Relaxed structures: Pb2Zn3S4Se

In Pb2Zn3S4Se, every Zn atom was replaced by Mg, Cd or Hg. Each began in the structure of Pb2Zn3S4Se, and the atoms and the lattice relaxed within its symmetry.

Pb2Zn3S4Se (Imm2), unstable to distortion according to a learned potential, relaxed in LAK (VASP):
{"group": "Imm2", "cell": {"a": 4.054, "b": 4.106, "c": 31.777}, "sites": [["Pb", "2b", 0, 0.5, 0.0847], ["Pb", "2b", 0, 0.5, 0.7092], ["S", "2a", 0, 0, 0.0219], ["S", "2a", 0, 0, 0.4423], ["S", "2a", 0, 0, 0.6471], ["S", "2a", 0, 0, 0.8622], ["Se", "2a", 0, 0, 0.2768], ["Zn", "2b", 0, 0.5, 0.3215], ["Zn", "2b", 0, 0.5, 0.482], ["Zn", "2b", 0, 0.5, 0.9023]]}

Pb2Zn3S4Se (Imm2), unstable to distortion according to a learned potential, relaxed in PBE (SIESTA):
{"group": "Imm2", "cell": {"a": 4.075, "b": 4.136, "c": 31.691}, "sites": [["Pb", "2b", 0, 0.5, 0.0848], ["Pb", "2b", 0, 0.5, 0.7092], ["S", "2a", 0, 0, 0.0221], ["S", "2a", 0, 0, 0.442], ["S", "2a", 0, 0, 0.6473], ["S", "2a", 0, 0, 0.8623], ["Se", "2a", 0, 0, 0.2767], ["Zn", "2b", 0, 0.5, 0.322], ["Zn", "2b", 0, 0.5, 0.4817], ["Zn", "2b", 0, 0.5, 0.902]]}

Pb2Mg3S4Se (Imm2), unstable to distortion according to a learned potential, relaxed in PBE (SIESTA):
{"group": "Imm2", "cell": {"a": 4.273, "b": 4.341, "c": 31.354}, "sites": [["Mg", "2b", 0, 0.5, 0.3196], ["Mg", "2b", 0, 0.5, 0.4841], ["Mg", "2b", 0, 0.5, 0.9022], ["Pb", "2b", 0, 0.5, 0.0864], ["Pb", "2b", 0, 0.5, 0.707], ["S", "2a", 0, 0, 0.0261], ["S", "2a", 0, 0, 0.4435], ["S", "2a", 0, 0, 0.6471], ["S", "2a", 0, 0, 0.8614], ["Se", "2a", 0, 0, 0.2726]]}

Pb2Cd3S4Se (Imm2), unstable to distortion according to a learned potential, relaxed in PBE (SIESTA):
{"group": "Imm2", "cell": {"a": 4.345, "b": 4.404, "c": 32.315}, "sites": [["Cd", "2a", 0, 0, 0.3154], ["Cd", "2a", 0, 0, 0.4882], ["Cd", "2a", 0, 0, 0.9019], ["Pb", "2a", 0, 0, 0.0892], ["Pb", "2a", 0, 0, 0.7045], ["S", "2b", 0, 0.5, 0.0321], ["S", "2b", 0, 0.5, 0.4454], ["S", "2b", 0, 0.5, 0.6472], ["S", "2b", 0, 0.5, 0.8591], ["Se", "2b", 0, 0.5, 0.2669]]}

Pb2Hg3S4Se (Imm2), unstable to distortion according to a learned potential, relaxed in LAK (VASP):
{"group": "Imm2", "cell": {"a": 4.417, "b": 4.465, "c": 32.316}, "sites": [["Hg", "2b", 0, 0.5, 0.3136], ["Hg", "2b", 0, 0.5, 0.4899], ["Hg", "2b", 0, 0.5, 0.902], ["Pb", "2b", 0, 0.5, 0.0901], ["Pb", "2b", 0, 0.5, 0.7033], ["S", "2a", 0, 0, 0.0345], ["S", "2a", 0, 0, 0.4464], ["S", "2a", 0, 0, 0.6471], ["S", "2a", 0, 0, 0.8584], ["Se", "2a", 0, 0, 0.2648]]}

Pb2Hg3S4Se (Imm2), unstable to distortion according to a learned potential, relaxed in PBE (SIESTA):
{"group": "Imm2", "cell": {"a": 4.423, "b": 4.474, "c": 31.885}, "sites": [["Hg", "2b", 0, 0.5, 0.3149], ["Hg", "2b", 0, 0.5, 0.4889], ["Hg", "2b", 0, 0.5, 0.902], ["Pb", "2b", 0, 0.5, 0.0894], ["Pb", "2b", 0, 0.5, 0.704], ["S", "2a", 0, 0, 0.0328], ["S", "2a", 0, 0, 0.4457], ["S", "2a", 0, 0, 0.6471], ["S", "2a", 0, 0, 0.859], ["Se", "2a", 0, 0, 0.2662]]}

Pb2Cd3S4Se (Imm2), held on the lattice of Pb2Zn3S4Se, relaxed in PBEsol (VASP):
{"group": "Imm2", "cell": {"a": 3.949, "b": 3.998, "c": 31.408}, "sites": [["Cd", "2a", 0, 0, 0.3142], ["Cd", "2a", 0, 0, 0.4891], ["Cd", "2a", 0, 0, 0.9017], ["Pb", "2a", 0, 0, 0.09], ["Pb", "2a", 0, 0, 0.704], ["S", "2b", 0, 0.5, 0.0334], ["S", "2b", 0, 0.5, 0.4459], ["S", "2b", 0, 0.5, 0.6474], ["S", "2b", 0, 0.5, 0.8585], ["Se", "2b", 0, 0.5, 0.2658]]}

Pb2Cd3S4Se (Imm2), held on the lattice of Pb2Zn3S4Se, relaxed in PBE (SIESTA):
{"group": "Imm2", "cell": {"a": 4.075, "b": 4.136, "c": 31.691}, "sites": [["Cd", "2a", 0, 0, 0.3151], ["Cd", "2a", 0, 0, 0.4883], ["Cd", "2a", 0, 0, 0.9018], ["Pb", "2a", 0, 0, 0.0894], ["Pb", "2a", 0, 0, 0.7043], ["S", "2b", 0, 0.5, 0.0324], ["S", "2b", 0, 0.5, 0.4456], ["S", "2b", 0, 0.5, 0.6473], ["S", "2b", 0, 0.5, 0.859], ["Se", "2b", 0, 0.5, 0.2667]]}
